Relaxed structures: Ba4Zr3PbO12

In Ba4Zr3PbO12, every Ba atom was replaced by Ca or Sr. Each began in the structure of Ba4Zr3PbO12, and the atoms and the lattice relaxed within its symmetry.

Ba4Zr3PbO12 (Im-3m), relaxed in r2SCAN (our DFT code):
{"group": "Im-3m", "cell": {"a": 8.445}, "sites": [["Ba", "8c", 0.25, 0.25, 0.25], ["O", "12d", 0, 0.25, 0.5], ["O", "12e", 0, 0, 0.2546], ["Pb", "2a", 0, 0, 0], ["Zr", "6b", 0, 0, 0.5]]}

Ba4Zr3PbO12 (Im-3m), relaxed in WC (GPAW):
{"group": "Im-3m", "cell": {"a": 8.399}, "sites": [["Ba", "8c", 0.25, 0.25, 0.25], ["O", "12d", 0, 0.25, 0.5], ["O", "12e", 0, 0, 0.2553], ["Pb", "2a", 0, 0, 0], ["Zr", "6b", 0, 0, 0.5]]}

Ba4Zr3PbO12 (Im-3m), relaxed in BEEF-vdW (VASP):
{"group": "Im-3m", "cell": {"a": 8.528}, "sites": [["Ba", "8c", 0.25, 0.25, 0.25], ["O", "12d", 0, 0.25, 0.5], ["O", "12e", 0, 0, 0.2557], ["Pb", "2a", 0, 0, 0], ["Zr", "6b", 0, 0, 0.5]]}

Ca4Zr3PbO12 (Im-3m), unstable to distortion according to a learned potential, relaxed in PBEsol (our DFT code):
{"group": "Im-3m", "cell": {"a": 8.236}, "sites": [["Ca", "8c", 0.25, 0.25, 0.25], ["O", "12d", 0, 0.25, 0.5], ["O", "12e", 0, 0, 0.254], ["Pb", "2a", 0, 0, 0], ["Zr", "6b", 0, 0, 0.5]]}

Ca4Zr3PbO12 (Im-3m), unstable to distortion according to a learned potential, relaxed in WC (GPAW):
{"group": "Im-3m", "cell": {"a": 8.223}, "sites": [["Ca", "8c", 0.25, 0.25, 0.25], ["O", "12d", 0, 0.25, 0.5], ["O", "12e", 0, 0, 0.2542], ["Pb", "2a", 0, 0, 0], ["Zr", "6b", 0, 0, 0.5]]}

Ca4Zr3PbO12 (Im-3m), unstable to distortion according to a learned potential, relaxed in BEEF-vdW (VASP):
{"group": "Im-3m", "cell": {"a": 8.344}, "sites": [["Ca", "8c", 0.25, 0.25, 0.25], ["O", "12d", 0, 0.25, 0.5], ["O", "12e", 0, 0, 0.2544], ["Pb", "2a", 0, 0, 0], ["Zr", "6b", 0, 0, 0.5]]}

Ca4Zr3PbO12 (Im-3m), unstable to distortion according to a learned potential, relaxed in r2SCAN+rVV10 (our DFT code):
{"group": "Im-3m", "cell": {"a": 8.239}, "sites": [["Ca", "8c", 0.25, 0.25, 0.25], ["O", "12d", 0, 0.25, 0.5], ["O", "12e", 0, 0, 0.2534], ["Pb", "2a", 0, 0, 0], ["Zr", "6b", 0, 0, 0.5]]}

Ca4Zr3PbO12 (Im-3m), unstable to distortion according to a learned potential, relaxed in r2SCANh (our DFT code):
{"group": "Im-3m", "cell": {"a": 8.237}, "sites": [["Ca", "8c", 0.25, 0.25, 0.25], ["O", "12d", 0, 0.25, 0.5], ["O", "12e", 0, 0, 0.2532], ["Pb", "2a", 0, 0, 0], ["Zr", "6b", 0, 0, 0.5]]}

Ca4Zr3PbO12 (Im-3m), unstable to distortion according to a learned potential, relaxed in HSE06 (VASP):
{"group": "Im-3m", "cell": {"a": 8.242}, "sites": [["Ca", "8c", 0.25, 0.25, 0.25], ["O", "12d", 0, 0.25, 0.5], ["O", "12e", 0, 0, 0.2533], ["Pb", "2a", 0, 0, 0], ["Zr", "6b", 0, 0, 0.5]]}

Sr4Zr3PbO12 (Im-3m), unstable to distortion according to a learned potential, relaxed in PBEsol (our DFT code):
{"group": "Im-3m", "cell": {"a": 8.301}, "sites": [["O", "12d", 0, 0.25, 0.5], ["O", "12e", 0, 0, 0.2544], ["Pb", "2a", 0, 0, 0], ["Sr", "8c", 0.25, 0.25, 0.25], ["Zr", "6b", 0, 0, 0.5]]}

Sr4Zr3PbO12 (Im-3m), unstable to distortion according to a learned potential, relaxed in WC (GPAW):
{"group": "Im-3m", "cell": {"a": 8.289}, "sites": [["O", "12d", 0, 0.25, 0.5], ["O", "12e", 0, 0, 0.2545], ["Pb", "2a", 0, 0, 0], ["Sr", "8c", 0.25, 0.25, 0.25], ["Zr", "6b", 0, 0, 0.5]]}

Sr4Zr3PbO12 (Im-3m), unstable to distortion according to a learned potential, relaxed in BEEF-vdW (VASP):
{"group": "Im-3m", "cell": {"a": 8.422}, "sites": [["O", "12d", 0, 0.25, 0.5], ["O", "12e", 0, 0, 0.2549], ["Pb", "2a", 0, 0, 0], ["Sr", "8c", 0.25, 0.25, 0.25], ["Zr", "6b", 0, 0, 0.5]]}

Sr4Zr3PbO12 (Im-3m), unstable to distortion according to a learned potential, relaxed in r2SCAN+rVV10 (our DFT code):
{"group": "Im-3m", "cell": {"a": 8.307}, "sites": [["O", "12d", 0, 0.25, 0.5], ["O", "12e", 0, 0, 0.2538], ["Pb", "2a", 0, 0, 0], ["Sr", "8c", 0.25, 0.25, 0.25], ["Zr", "6b", 0, 0, 0.5]]}

Sr4Zr3PbO12 (Im-3m), unstable to distortion according to a learned potential, relaxed in r2SCANh (our DFT code):
{"group": "Im-3m", "cell": {"a": 8.307}, "sites": [["O", "12d", 0, 0.25, 0.5], ["O", "12e", 0, 0, 0.2535], ["Pb", "2a", 0, 0, 0], ["Sr", "8c", 0.25, 0.25, 0.25], ["Zr", "6b", 0, 0, 0.5]]}

Sr4Zr3PbO12 (Im-3m), unstable to distortion according to a learned potential, relaxed in HSE06 (VASP):
{"group": "Im-3m", "cell": {"a": 8.312}, "sites": [["O", "12d", 0, 0.25, 0.5], ["O", "12e", 0, 0, 0.2536], ["Pb", "2a", 0, 0, 0], ["Sr", "8c", 0.25, 0.25, 0.25], ["Zr", "6b", 0, 0, 0.5]]}

Sr4Zr3PbO12 (Im-3m), held on the lattice of Ba4Zr3PbO12, relaxed in r2SCAN (our DFT code):
{"group": "Im-3m", "cell": {"a": 8.445}, "sites": [["O", "12d", 0, 0.25, 0.5], ["O", "12e", 0, 0, 0.2542], ["Pb", "2a", 0, 0, 0], ["Sr", "8c", 0.25, 0.25, 0.25], ["Zr", "6b", 0, 0, 0.5]]}

Sr4Zr3PbO12 (Im-3m), held on the lattice of Ba4Zr3PbO12, relaxed in PBEsol (our DFT code):
{"group": "Im-3m", "cell": {"a": 8.402}, "sites": [["O", "12d", 0, 0.25, 0.5], ["O", "12e", 0, 0, 0.2548], ["Pb", "2a", 0, 0, 0], ["Sr", "8c", 0.25, 0.25, 0.25], ["Zr", "6b", 0, 0, 0.5]]}

Sr4Zr3PbO12 (Im-3m), held on the lattice of Ba4Zr3PbO12, relaxed in WC (GPAW):
{"group": "Im-3m", "cell": {"a": 8.399}, "sites": [["O", "12d", 0, 0.25, 0.5], ["O", "12e", 0, 0, 0.2549], ["Pb", "2a", 0, 0, 0], ["Sr", "8c", 0.25, 0.25, 0.25], ["Zr", "6b", 0, 0, 0.5]]}

Sr4Zr3PbO12 (Im-3m), held on the lattice of Ba4Zr3PbO12, relaxed in BEEF-vdW (VASP):
{"group": "Im-3m", "cell": {"a": 8.528}, "sites": [["O", "12d", 0, 0.25, 0.5], ["O", "12e", 0, 0, 0.2554], ["Pb", "2a", 0, 0, 0], ["Sr", "8c", 0.25, 0.25, 0.25], ["Zr", "6b", 0, 0, 0.5]]}

Sr4Zr3PbO12 (Im-3m), held on the lattice of Ba4Zr3PbO12, relaxed in r2SCAN+rVV10 (our DFT code):
{"group": "Im-3m", "cell": {"a": 8.42}, "sites": [["O", "12d", 0, 0.25, 0.5], ["O", "12e", 0, 0, 0.2541], ["Pb", "2a", 0, 0, 0], ["Sr", "8c", 0.25, 0.25, 0.25], ["Zr", "6b", 0, 0, 0.5]]}

Sr4Zr3PbO12 (Im-3m), held on the lattice of Ba4Zr3PbO12, relaxed in r2SCANh (our DFT code):
{"group": "Im-3m", "cell": {"a": 8.422}, "sites": [["O", "12d", 0, 0.25, 0.5], ["O", "12e", 0, 0, 0.2539], ["Pb", "2a", 0, 0, 0], ["Sr", "8c", 0.25, 0.25, 0.25], ["Zr", "6b", 0, 0, 0.5]]}

Sr4Zr3PbO12 (Im-3m), held on the lattice of Ba4Zr3PbO12, relaxed in HSE06 (VASP):
{"group": "Im-3m", "cell": {"a": 8.419}, "sites": [["O", "12d", 0, 0.25, 0.5], ["O", "12e", 0, 0, 0.2539], ["Pb", "2a", 0, 0, 0], ["Sr", "8c", 0.25, 0.25, 0.25], ["Zr", "6b", 0, 0, 0.5]]}
